Relaxed structures: ScS

In ScS, one S atom in 16 was replaced by C or O. All runs used one cell of 32 atoms, in which the atoms and the lattice relaxed.

ScS (Fm-3m), relaxed in SOGGA (VASP):
{"group": "Fm-3m", "cell": {"a": 5.135}, "sites": [["S", "4b", 0, 0, 0.5], ["Sc", "4a", 0, 0, 0]]}

C substituting for S in ScS (Fm-3m), 1 in 16, relaxed in r2SCAN (our DFT code):
{"group": "Im-3m", "cell": {"a": 10.376}, "sites": [["C", "2a", 0, 0, 0], ["S", "6b", 0, 0, 0.5], ["S", "24h", 0, 0.2494, 0.2494], ["Sc", "8c", 0.25, 0.25, 0.25], ["Sc", "12d", 0, 0.25, 0.5], ["Sc", "12e", 0, 0, 0.2241]]}

C substituting for S in ScS (Fm-3m), 1 in 16, relaxed in PBEsol (our DFT code):
{"group": "Im-3m", "cell": {"a": 10.251}, "sites": [["C", "2a", 0, 0, 0], ["S", "6b", 0, 0, 0.5], ["S", "24h", 0, 0.2493, 0.2493], ["Sc", "8c", 0.25, 0.25, 0.25], ["Sc", "12d", 0, 0.25, 0.5], ["Sc", "12e", 0, 0, 0.2257]]}

C substituting for S in ScS (Fm-3m), 1 in 16, relaxed in SOGGA (VASP):
{"group": "Im-3m", "cell": {"a": 10.225}, "sites": [["C", "2a", 0, 0, 0], ["S", "6b", 0, 0, 0.5], ["S", "24h", 0, 0.2494, 0.2494], ["Sc", "8c", 0.25, 0.25, 0.25], ["Sc", "12d", 0, 0.25, 0.5], ["Sc", "12e", 0, 0, 0.2263]]}

C substituting for S in ScS (Fm-3m), 1 in 16, relaxed in HSE06 (our DFT code):
{"group": "Im-3m", "cell": {"a": 10.333}, "sites": [["C", "2a", 0, 0, 0], ["S", "6b", 0, 0, 0.5], ["S", "24h", 0, 0.2494, 0.2494], ["Sc", "8c", 0.25, 0.25, 0.25], ["Sc", "12d", 0, 0.25, 0.5], ["Sc", "12e", 0, 0, 0.2233]]}

C substituting for S in ScS (Fm-3m), 1 in 16, relaxed in LDA (CP2K):
{"group": "Im-3m", "cell": {"a": 10.142}, "sites": [["C", "2a", 0, 0, 0], ["S", "6b", 0, 0, 0.5], ["S", "24h", 0, 0.2494, 0.2494], ["Sc", "8c", 0.25, 0.25, 0.25], ["Sc", "12d", 0, 0.25, 0.5], ["Sc", "12e", 0, 0, 0.227]]}

O substituting for S in ScS (Fm-3m), 1 in 16, relaxed in r2SCAN (our DFT code):
{"group": "Im-3m", "cell": {"a": 10.343}, "sites": [["O", "2a", 0, 0, 0], ["S", "6b", 0, 0, 0.5], ["S", "24h", 0, 0.2487, 0.2487], ["Sc", "8c", 0.25, 0.25, 0.25], ["Sc", "12d", 0, 0.25, 0.5], ["Sc", "12e", 0, 0, 0.2289]]}

O substituting for S in ScS (Fm-3m), 1 in 16, relaxed in PBEsol (our DFT code):
{"group": "Im-3m", "cell": {"a": 10.223}, "sites": [["O", "2a", 0, 0, 0], ["S", "6b", 0, 0, 0.5], ["S", "24h", 0, 0.2488, 0.2488], ["Sc", "8c", 0.25, 0.25, 0.25], ["Sc", "12d", 0, 0.25, 0.5], ["Sc", "12e", 0, 0, 0.229]]}

O substituting for S in ScS (Fm-3m), 1 in 16, relaxed in SOGGA (VASP):
{"group": "Im-3m", "cell": {"a": 10.198}, "sites": [["O", "2a", 0, 0, 0], ["S", "6b", 0, 0, 0.5], ["S", "24h", 0, 0.2489, 0.2489], ["Sc", "8c", 0.25, 0.25, 0.25], ["Sc", "12d", 0, 0.25, 0.5], ["Sc", "12e", 0, 0, 0.2296]]}

O substituting for S in ScS (Fm-3m), 1 in 16, relaxed in HSE06 (our DFT code):
{"group": "Im-3m", "cell": {"a": 10.299}, "sites": [["O", "2a", 0, 0, 0], ["S", "6b", 0, 0, 0.5], ["S", "24h", 0, 0.2487, 0.2487], ["Sc", "8c", 0.25, 0.25, 0.25], ["Sc", "12d", 0, 0.25, 0.5], ["Sc", "12e", 0, 0, 0.2279]]}

O substituting for S in ScS (Fm-3m), 1 in 16, relaxed in LDA (CP2K):
{"group": "Im-3m", "cell": {"a": 10.116}, "sites": [["O", "2a", 0, 0, 0], ["S", "6b", 0, 0, 0.5], ["S", "24h", 0, 0.2489, 0.2489], ["Sc", "8c", 0.25, 0.25, 0.25], ["Sc", "12d", 0, 0.25, 0.5], ["Sc", "12e", 0, 0, 0.2297]]}
